Cubic Zn4ReGa from first principles

This crystal was built from Be4ReGa (F-43m; itself made from Be4MnAl by substitution) by replacing Be by Zn.

GPAW relaxed the cell in PBEsol, with GPAW's PBE PAW data sets, plane waves to 550 eV, Gaussian smearing of 0.1 eV. A copy was also relaxed with the machine-learned potential MACE-MPA-0.

Computing times, on virtual CPUs of a shared server
Method | k-points | One run
PBEsol (GPAW) | 10×10×10 | 2.4 min on 2 CPUs
MS2 (GPAW) | 10×10×10 | 2.4 min on 6 CPUs
MACE-MPA-0 | n/a | under 1 s on 1 CPU
One run is the wall time to compute the 6-atom cell from scratch, at fixed geometry with those k-points, plus any analysis of its bands, orbitals and charges, which differs between methods.

A machine-learned potential finds that this structure, once disturbed, distorts and gains at least 276 meV per atom. The density of states is a broadened average over interpolated bands, and can be 20% or more from the value at the Fermi level itself.

The crystal is cubic (F-43m). Its primitive cell in JSON:
{"lattice_angstrom": [[-3.4594, 3.4594, 0.0], [-3.4594, 0.0, 3.4594], [0.0, 3.4594, 3.4594]], "species": ["Zn", "Zn", "Zn", "Zn", "Ga", "Re"], "fractional": [[0.876, 0.876, 0.876], [0.876, 0.876, 0.3721], [0.3721, 0.876, 0.876], [0.876, 0.3721, 0.876], [0.5, 0.5, 0.5], [0.25, 0.25, 0.25]]}

Property | PBEsol | MACE-MPA-0
Formation energy (eV/atom) | 0.295 | 0.290
Volume per atom (Å³) | 13.80 | 13.93
Density of states at E_F (states/eV per atom) | 0.63 | n/a

It has no band gap in PBEsol.

At 0 K, MACE-MPA-0 finds it unstable against strain. In PBEsol it is unstable against its elements.